Relaxed structures: BeCd3S4

In BeCd3S4, a fraction x of the Cd atoms was replaced by Zn. Every composition used one cell of 8 atoms with 3 of these sites, and the atoms and the lattice relaxed.

BeCd3S4 (P-43m), relaxed in PBEsol+D3(BJ) (VASP):
{"group": "P-43m", "cell": {"a": 5.524}, "sites": [["Be", "1a", 0, 0, 0], ["Cd", "3c", 0, 0.5, 0.5], ["S", "4e", 0.2211, 0.2211, 0.2211]]}

BeCd3S4 (P-43m), relaxed in r2SCAN+D4 (our DFT code):
{"group": "P-43m", "cell": {"a": 5.594}, "sites": [["Be", "1a", 0, 0, 0], ["Cd", "3c", 0, 0.5, 0.5], ["S", "4e", 0.2215, 0.2215, 0.2215]]}

BeZnCd2S4 (P-42m), relaxed in PBEsol (our DFT code):
{"group": "P-42m", "cell": {"a": 5.392, "c": 5.578}, "sites": [["Be", "1a", 0, 0, 0], ["Cd", "2f", 0, 0.5, 0.5], ["S", "4n", 0.2344, 0.2344, 0.7892], ["Zn", "1d", 0.5, 0.5, 0]]}

BeZnCd2S4 (P-42m), relaxed in PBEsol+D3(BJ) (VASP):
{"group": "P-42m", "cell": {"a": 5.342, "c": 5.547}, "sites": [["Be", "1a", 0, 0, 0], ["Cd", "2f", 0, 0.5, 0.5], ["S", "4n", 0.2341, 0.2341, 0.7901], ["Zn", "1d", 0.5, 0.5, 0]]}

BeZnCd2S4 (P-42m), relaxed in r2SCAN+D4 (our DFT code):
{"group": "P-42m", "cell": {"a": 5.407, "c": 5.617}, "sites": [["Be", "1a", 0, 0, 0], ["Cd", "2f", 0, 0.5, 0.5], ["S", "4n", 0.2345, 0.2345, 0.7895], ["Zn", "1d", 0.5, 0.5, 0]]}

BeZn2CdS4 (P-42m), relaxed in PBEsol (our DFT code):
{"group": "P-42m", "cell": {"a": 5.373, "c": 5.281}, "sites": [["Be", "1a", 0, 0, 0], ["Cd", "1d", 0.5, 0.5, 0], ["S", "4n", 0.2233, 0.2233, 0.2465], ["Zn", "2f", 0, 0.5, 0.5]]}

BeZn3S4 (P-43m), relaxed in PBEsol+D3(BJ) (VASP):
{"group": "P-43m", "cell": {"a": 5.182}, "sites": [["Be", "1a", 0, 0, 0], ["S", "4e", 0.235, 0.235, 0.235], ["Zn", "3c", 0, 0.5, 0.5]]}
